Relaxed structures: In2GeSiO7

Biaxial strain was applied to In2GeSiO7 in the (100) plane. Positive strain is tensile. Indices refer to the conventional cell of the ordered crystal (Cm). The atoms and the rest of the lattice relaxed, so that the only stress is the imposed one.

In2GeSiO7 (Cm), -1.5% biaxial strain in the (100) plane, relaxed in PBE:
{"group": "Cm", "cell": {"a": 6.803, "b": 8.725, "c": 4.815, "beta": 102.04}, "sites": [["Ge", "2a", 0.2708, 0.5, 0.5903], ["In", "4b", 0.4972, 0.1949, 0.9999], ["O", "2a", 0.0158, 0, 0.5282], ["O", "2a", 0.1118, 0.5, 0.253], ["O", "2a", 0.4045, 0, 0.703], ["O", "4b", 0.2333, 0.1553, 0.2214], ["O", "4b", 0.256, 0.3304, 0.7842], ["Si", "2a", 0.2239, 0, 0.4147]]}

In2GeSiO7 (Cm), -0.75% biaxial strain in the (100) plane, relaxed in PBE:
{"group": "Cm", "cell": {"a": 6.762, "b": 8.792, "c": 4.851, "beta": 102.33}, "sites": [["Ge", "2a", 0.2701, 0.5, 0.5924], ["In", "4b", 0.4973, 0.1936, 0.0001], ["O", "2a", 0.0156, 0, 0.5274], ["O", "2a", 0.1115, 0.5, 0.2543], ["O", "2a", 0.4058, 0, 0.7012], ["O", "4b", 0.2327, 0.1543, 0.2202], ["O", "4b", 0.2567, 0.3312, 0.7857], ["Si", "2a", 0.2237, 0, 0.4127]]}

In2GeSiO7 (Cm), +0.75% biaxial strain in the (100) plane, relaxed in PBE:
{"group": "Cm", "cell": {"a": 6.673, "b": 8.925, "c": 4.925, "beta": 102.77}, "sites": [["Ge", "2a", 0.2676, 0.5, 0.5964], ["In", "4b", 0.4974, 0.1911, 0.0005], ["O", "2a", 0.0156, 0, 0.5282], ["O", "2a", 0.1113, 0.5, 0.2558], ["O", "2a", 0.4093, 0, 0.6967], ["O", "4b", 0.2312, 0.1526, 0.2181], ["O", "4b", 0.258, 0.3325, 0.7884], ["Si", "2a", 0.2232, 0, 0.409]]}

In2GeSiO7 (Cm), +1.5% biaxial strain in the (100) plane, relaxed in PBE:
{"group": "Cm", "cell": {"a": 6.62, "b": 8.991, "c": 4.961, "beta": 102.87}, "sites": [["Ge", "2a", 0.2652, 0.5, 0.5982], ["In", "4b", 0.4974, 0.1901, 0.0007], ["O", "2a", 0.0159, 0, 0.5307], ["O", "2a", 0.112, 0.5, 0.2556], ["O", "2a", 0.412, 0, 0.6935], ["O", "4b", 0.2303, 0.1516, 0.2171], ["O", "4b", 0.2584, 0.3329, 0.7894], ["Si", "2a", 0.2228, 0, 0.4074]]}

In2GeSiO7 (Cm), +1.5% biaxial strain in the (100) plane, other dimensions held, relaxed in PBE:
{"group": "Cm", "cell": {"a": 6.724, "b": 8.991, "c": 4.961, "beta": 102.76}, "sites": [["Ge", "2a", 0.2701, 0.5, 0.5964], ["In", "4b", 0.4979, 0.1903, 0.0008], ["O", "2a", 0.0136, 0, 0.5197], ["O", "2a", 0.1093, 0.5, 0.2598], ["O", "2a", 0.4055, 0, 0.6975], ["O", "4b", 0.2312, 0.152, 0.2172], ["O", "4b", 0.2601, 0.3345, 0.7916], ["Si", "2a", 0.2231, 0, 0.4074]]}
